Relaxed structures: MnNi3

A uniaxial stress strained MnNi3 along [110]. Positive strain is tensile. The atoms and the rest of the lattice relaxed, so that the only stress is the imposed one.

MnNi3 (Pm-3m), spin-polarized, relaxed in optB88-vdW (VASP):
{"group": "Pm-3m", "cell": {"a": 3.555}, "sites": [["Mn", "1a", 0, 0, 0], ["Ni", "3c", 0, 0.5, 0.5]]}

MnNi3 (Pm-3m), spin-polarized, relaxed in HSE12s (our DFT code):
{"group": "Pm-3m", "cell": {"a": 3.64}, "sites": [["Mn", "1a", 0, 0, 0], ["Ni", "3c", 0, 0.5, 0.5]]}

MnNi3 (Pm-3m), -2% uniaxial strain along [110], spin-polarized, relaxed in r2SCAN (our DFT code):
{"group": "Cmmm", "cell": {"a": 4.917, "b": 5.011, "c": 3.59}, "sites": [["Mn", "2a", 0, 0, 0], ["Ni", "2b", 0, 0.5, 0], ["Ni", "4f", 0.25, 0.25, 0.5]]}

MnNi3 (Pm-3m), -2% uniaxial strain along [110], spin-polarized, relaxed in PBEsol (our DFT code):
{"group": "Cmmm", "cell": {"a": 4.857, "b": 4.953, "c": 3.543}, "sites": [["Mn", "2a", 0, 0, 0], ["Ni", "2b", 0, 0.5, 0], ["Ni", "4f", 0.25, 0.25, 0.5]]}

MnNi3 (Pm-3m), -2% uniaxial strain along [110], spin-polarized, relaxed in optB88-vdW (VASP):
{"group": "Cmmm", "cell": {"a": 4.927, "b": 5.026, "c": 3.595}, "sites": [["Mn", "2a", 0, 0, 0], ["Ni", "2b", 0, 0.5, 0], ["Ni", "4f", 0.25, 0.25, 0.5]]}

MnNi3 (Pm-3m), -2% uniaxial strain along [110], spin-polarized, relaxed in HSE06 (our DFT code):
{"group": "Cmmm", "cell": {"a": 4.977, "b": 5.059, "c": 3.649}, "sites": [["Mn", "2a", 0, 0, 0], ["Ni", "2b", 0, 0.5, 0], ["Ni", "4f", 0.25, 0.25, 0.5]]}

MnNi3 (Pm-3m), -2% uniaxial strain along [110], spin-polarized, relaxed in HSE12s (our DFT code) (doubtful):
{"group": "Cmmm", "cell": {"a": 5.044, "b": 5.129, "c": 4.106}, "sites": [["Mn", "2a", 0, 0, 0], ["Ni", "2b", 0, 0.5, 0], ["Ni", "4f", 0.25, 0.25, 0.5]]}

MnNi3 (Pm-3m), -1% uniaxial strain along [110], spin-polarized, relaxed in r2SCAN (our DFT code):
{"group": "Cmmm", "cell": {"a": 4.967, "b": 5.014, "c": 3.569}, "sites": [["Mn", "2a", 0, 0, 0], ["Ni", "2b", 0, 0.5, 0], ["Ni", "4f", 0.25, 0.25, 0.5]]}

MnNi3 (Pm-3m), -1% uniaxial strain along [110], spin-polarized, relaxed in PBEsol (our DFT code):
{"group": "Cmmm", "cell": {"a": 4.906, "b": 4.954, "c": 3.524}, "sites": [["Mn", "2a", 0, 0, 0], ["Ni", "2b", 0, 0.5, 0], ["Ni", "4f", 0.25, 0.25, 0.5]]}

MnNi3 (Pm-3m), -1% uniaxial strain along [110], spin-polarized, relaxed in optB88-vdW (VASP):
{"group": "Cmmm", "cell": {"a": 4.977, "b": 5.026, "c": 3.575}, "sites": [["Mn", "2a", 0, 0, 0], ["Ni", "2b", 0, 0.5, 0], ["Ni", "4f", 0.25, 0.25, 0.5]]}

MnNi3 (Pm-3m), -1% uniaxial strain along [110], spin-polarized, relaxed in HSE06 (our DFT code):
{"group": "Cmmm", "cell": {"a": 5.027, "b": 5.064, "c": 3.624}, "sites": [["Mn", "2a", 0, 0, 0], ["Ni", "2b", 0, 0.5, 0], ["Ni", "4f", 0.25, 0.25, 0.5]]}

MnNi3 (Pm-3m), +1% uniaxial strain along [110], spin-polarized, relaxed in r2SCAN (our DFT code):
{"group": "Cmmm", "cell": {"a": 5.021, "b": 5.068, "c": 3.527}, "sites": [["Mn", "2a", 0, 0, 0], ["Ni", "2b", 0, 0.5, 0], ["Ni", "4f", 0.25, 0.25, 0.5]]}

MnNi3 (Pm-3m), +1% uniaxial strain along [110], spin-polarized, relaxed in PBEsol (our DFT code):
{"group": "Cmmm", "cell": {"a": 4.958, "b": 5.005, "c": 3.484}, "sites": [["Mn", "2a", 0, 0, 0], ["Ni", "2b", 0, 0.5, 0], ["Ni", "4f", 0.25, 0.25, 0.5]]}

MnNi3 (Pm-3m), +1% uniaxial strain along [110], spin-polarized, relaxed in optB88-vdW (VASP):
{"group": "Cmmm", "cell": {"a": 5.029, "b": 5.078, "c": 3.534}, "sites": [["Mn", "2a", 0, 0, 0], ["Ni", "2b", 0, 0.5, 0], ["Ni", "4f", 0.25, 0.25, 0.5]]}

MnNi3 (Pm-3m), +1% uniaxial strain along [110], spin-polarized, relaxed in HSE06 (our DFT code):
{"group": "Cmmm", "cell": {"a": 5.095, "b": 5.129, "c": 3.559}, "sites": [["Mn", "2a", 0, 0, 0], ["Ni", "2b", 0, 0.5, 0], ["Ni", "4f", 0.25, 0.25, 0.5]]}

MnNi3 (Pm-3m), +2% uniaxial strain along [110], spin-polarized, relaxed in r2SCAN (our DFT code):
{"group": "Cmmm", "cell": {"a": 5.025, "b": 5.118, "c": 3.505}, "sites": [["Mn", "2a", 0, 0, 0], ["Ni", "2b", 0, 0.5, 0], ["Ni", "4f", 0.25, 0.25, 0.5]]}

MnNi3 (Pm-3m), +2% uniaxial strain along [110], spin-polarized, relaxed in PBEsol (our DFT code):
{"group": "Cmmm", "cell": {"a": 4.96, "b": 5.055, "c": 3.463}, "sites": [["Mn", "2a", 0, 0, 0], ["Ni", "2b", 0, 0.5, 0], ["Ni", "4f", 0.25, 0.25, 0.5]]}

MnNi3 (Pm-3m), +2% uniaxial strain along [110], spin-polarized, relaxed in optB88-vdW (VASP):
{"group": "Cmmm", "cell": {"a": 5.03, "b": 5.128, "c": 3.514}, "sites": [["Mn", "2a", 0, 0, 0], ["Ni", "2b", 0, 0.5, 0], ["Ni", "4f", 0.25, 0.25, 0.5]]}

MnNi3 (Pm-3m), +2% uniaxial strain along [110], spin-polarized, relaxed in HSE06 (our DFT code):
{"group": "Cmmm", "cell": {"a": 5.109, "b": 5.18, "c": 3.53}, "sites": [["Mn", "2a", 0, 0, 0], ["Ni", "2b", 0, 0.5, 0], ["Ni", "4f", 0.25, 0.25, 0.5]]}

MnNi3 (Pm-3m), +2% uniaxial strain along [110], other dimensions held, spin-polarized, relaxed in r2SCAN (our DFT code):
{"group": "Cmmm", "cell": {"a": 5.018, "b": 5.118, "c": 3.548}, "sites": [["Mn", "2a", 0, 0, 0], ["Ni", "2b", 0, 0.5, 0], ["Ni", "4f", 0.25, 0.25, 0.5]]}

MnNi3 (Pm-3m), +2% uniaxial strain along [110], other dimensions held, spin-polarized, relaxed in PBEsol (our DFT code):
{"group": "Cmmm", "cell": {"a": 4.956, "b": 5.055, "c": 3.504}, "sites": [["Mn", "2a", 0, 0, 0], ["Ni", "2b", 0, 0.5, 0], ["Ni", "4f", 0.25, 0.25, 0.5]]}

MnNi3 (Pm-3m), +2% uniaxial strain along [110], other dimensions held, spin-polarized, relaxed in optB88-vdW (VASP):
{"group": "Cmmm", "cell": {"a": 5.027, "b": 5.128, "c": 3.555}, "sites": [["Mn", "2a", 0, 0, 0], ["Ni", "2b", 0, 0.5, 0], ["Ni", "4f", 0.25, 0.25, 0.5]]}

MnNi3 (Pm-3m), +2% uniaxial strain along [110], other dimensions held, spin-polarized, relaxed in HSE06 (our DFT code):
{"group": "Cmmm", "cell": {"a": 5.078, "b": 5.18, "c": 3.591}, "sites": [["Mn", "2a", 0, 0, 0], ["Ni", "2b", 0, 0.5, 0], ["Ni", "4f", 0.25, 0.25, 0.5]]}

MnNi3 (Pm-3m), +2% uniaxial strain along [110], other dimensions held, spin-polarized, relaxed in HSE12s (our DFT code) (doubtful):
{"group": "Cmmm", "cell": {"a": 5.147, "b": 5.25, "c": 3.64}, "sites": [["Mn", "2a", 0, 0, 0], ["Ni", "2b", 0, 0.5, 0], ["Ni", "4f", 0.25, 0.25, 0.5]]}
